Relaxed structures: HfFePd6

Biaxial strain was applied to HfFePd6 in the (001) plane. Positive strain is tensile. The atoms and the rest of the lattice relaxed, so that the only stress is the imposed one.

HfFePd6 (P4/mmm), spin-polarized, relaxed in PBEsol (VASP):
{"group": "P4/mmm", "cell": {"a": 3.896, "c": 7.774}, "sites": [["Fe", "1b", 0, 0, 0.5], ["Hf", "1a", 0, 0, 0], ["Pd", "1c", 0.5, 0.5, 0], ["Pd", "1d", 0.5, 0.5, 0.5], ["Pd", "4i", 0, 0.5, 0.2564]]}

HfFePd6 (P4/mmm), spin-polarized, relaxed in LDA (our DFT code):
{"group": "P4/mmm", "cell": {"a": 3.863, "c": 7.705}, "sites": [["Fe", "1b", 0, 0, 0.5], ["Hf", "1a", 0, 0, 0], ["Pd", "1c", 0.5, 0.5, 0], ["Pd", "1d", 0.5, 0.5, 0.5], ["Pd", "4i", 0, 0.5, 0.2572]]}

HfFePd6 (P4/mmm), spin-polarized, relaxed in r2SCAN+rVV10 (our DFT code):
{"group": "P4/mmm", "cell": {"a": 3.913, "c": 7.803}, "sites": [["Fe", "1b", 0, 0, 0.5], ["Hf", "1a", 0, 0, 0], ["Pd", "1c", 0.5, 0.5, 0], ["Pd", "1d", 0.5, 0.5, 0.5], ["Pd", "4i", 0, 0.5, 0.2561]]}

HfFePd6 (P4/mmm), -0.8% biaxial strain in the (001) plane, spin-polarized, relaxed in PBEsol (VASP):
{"group": "P4/mmm", "cell": {"a": 3.865, "c": 7.847}, "sites": [["Fe", "1b", 0, 0, 0.5], ["Hf", "1a", 0, 0, 0], ["Pd", "1c", 0.5, 0.5, 0], ["Pd", "1d", 0.5, 0.5, 0.5], ["Pd", "4i", 0, 0.5, 0.2562]]}

HfFePd6 (P4/mmm), -0.8% biaxial strain in the (001) plane, spin-polarized, relaxed in LDA (our DFT code):
{"group": "P4/mmm", "cell": {"a": 3.832, "c": 7.779}, "sites": [["Fe", "1b", 0, 0, 0.5], ["Hf", "1a", 0, 0, 0], ["Pd", "1c", 0.5, 0.5, 0], ["Pd", "1d", 0.5, 0.5, 0.5], ["Pd", "4i", 0, 0.5, 0.257]]}

HfFePd6 (P4/mmm), -0.8% biaxial strain in the (001) plane, spin-polarized, relaxed in r2SCAN+rVV10 (our DFT code):
{"group": "P4/mmm", "cell": {"a": 3.882, "c": 7.877}, "sites": [["Fe", "1b", 0, 0, 0.5], ["Hf", "1a", 0, 0, 0], ["Pd", "1c", 0.5, 0.5, 0], ["Pd", "1d", 0.5, 0.5, 0.5], ["Pd", "4i", 0, 0.5, 0.2558]]}

HfFePd6 (P4/mmm), -1.6% biaxial strain in the (001) plane, spin-polarized, relaxed in PBEsol (VASP):
{"group": "P4/mmm", "cell": {"a": 3.833, "c": 7.92}, "sites": [["Fe", "1b", 0, 0, 0.5], ["Hf", "1a", 0, 0, 0], ["Pd", "1c", 0.5, 0.5, 0], ["Pd", "1d", 0.5, 0.5, 0.5], ["Pd", "4i", 0, 0.5, 0.256]]}

HfFePd6 (P4/mmm), -1.6% biaxial strain in the (001) plane, spin-polarized, relaxed in LDA (our DFT code):
{"group": "P4/mmm", "cell": {"a": 3.801, "c": 7.851}, "sites": [["Fe", "1b", 0, 0, 0.5], ["Hf", "1a", 0, 0, 0], ["Pd", "1c", 0.5, 0.5, 0], ["Pd", "1d", 0.5, 0.5, 0.5], ["Pd", "4i", 0, 0.5, 0.2568]]}

HfFePd6 (P4/mmm), -1.6% biaxial strain in the (001) plane, spin-polarized, relaxed in r2SCAN+rVV10 (our DFT code):
{"group": "P4/mmm", "cell": {"a": 3.851, "c": 7.953}, "sites": [["Fe", "1b", 0, 0, 0.5], ["Hf", "1a", 0, 0, 0], ["Pd", "1c", 0.5, 0.5, 0], ["Pd", "1d", 0.5, 0.5, 0.5], ["Pd", "4i", 0, 0.5, 0.2555]]}

HfFePd6 (P4/mmm), -2.4% biaxial strain in the (001) plane, spin-polarized, relaxed in PBEsol (VASP):
{"group": "P4/mmm", "cell": {"a": 3.802, "c": 7.992}, "sites": [["Fe", "1b", 0, 0, 0.5], ["Hf", "1a", 0, 0, 0], ["Pd", "1c", 0.5, 0.5, 0], ["Pd", "1d", 0.5, 0.5, 0.5], ["Pd", "4i", 0, 0.5, 0.2558]]}

HfFePd6 (P4/mmm), -2.4% biaxial strain in the (001) plane, spin-polarized, relaxed in LDA (our DFT code):
{"group": "P4/mmm", "cell": {"a": 3.77, "c": 7.923}, "sites": [["Fe", "1b", 0, 0, 0.5], ["Hf", "1a", 0, 0, 0], ["Pd", "1c", 0.5, 0.5, 0], ["Pd", "1d", 0.5, 0.5, 0.5], ["Pd", "4i", 0, 0.5, 0.2566]]}

HfFePd6 (P4/mmm), -2.4% biaxial strain in the (001) plane, spin-polarized, relaxed in r2SCAN+rVV10 (our DFT code):
{"group": "P4/mmm", "cell": {"a": 3.819, "c": 8.029}, "sites": [["Fe", "1b", 0, 0, 0.5], ["Hf", "1a", 0, 0, 0], ["Pd", "1c", 0.5, 0.5, 0], ["Pd", "1d", 0.5, 0.5, 0.5], ["Pd", "4i", 0, 0.5, 0.2551]]}

HfFePd6 (P4/mmm), -2.4% biaxial strain in the (001) plane, other dimensions held, spin-polarized, relaxed in PBEsol (VASP):
{"group": "P4/mmm", "cell": {"a": 3.802, "c": 7.774}, "sites": [["Fe", "1b", 0, 0, 0.5], ["Hf", "1a", 0, 0, 0], ["Pd", "1c", 0.5, 0.5, 0], ["Pd", "1d", 0.5, 0.5, 0.5], ["Pd", "4i", 0, 0.5, 0.2566]]}

HfFePd6 (P4/mmm), -2.4% biaxial strain in the (001) plane, other dimensions held, spin-polarized, relaxed in LDA (our DFT code):
{"group": "P4/mmm", "cell": {"a": 3.77, "c": 7.705}, "sites": [["Fe", "1b", 0, 0, 0.5], ["Hf", "1a", 0, 0, 0], ["Pd", "1c", 0.5, 0.5, 0], ["Pd", "1d", 0.5, 0.5, 0.5], ["Pd", "4i", 0, 0.5, 0.2573]]}

HfFePd6 (P4/mmm), -2.4% biaxial strain in the (001) plane, other dimensions held, spin-polarized, relaxed in r2SCAN+rVV10 (our DFT code):
{"group": "P4/mmm", "cell": {"a": 3.819, "c": 7.803}, "sites": [["Fe", "1b", 0, 0, 0.5], ["Hf", "1a", 0, 0, 0], ["Pd", "1c", 0.5, 0.5, 0], ["Pd", "1d", 0.5, 0.5, 0.5], ["Pd", "4i", 0, 0.5, 0.2563]]}
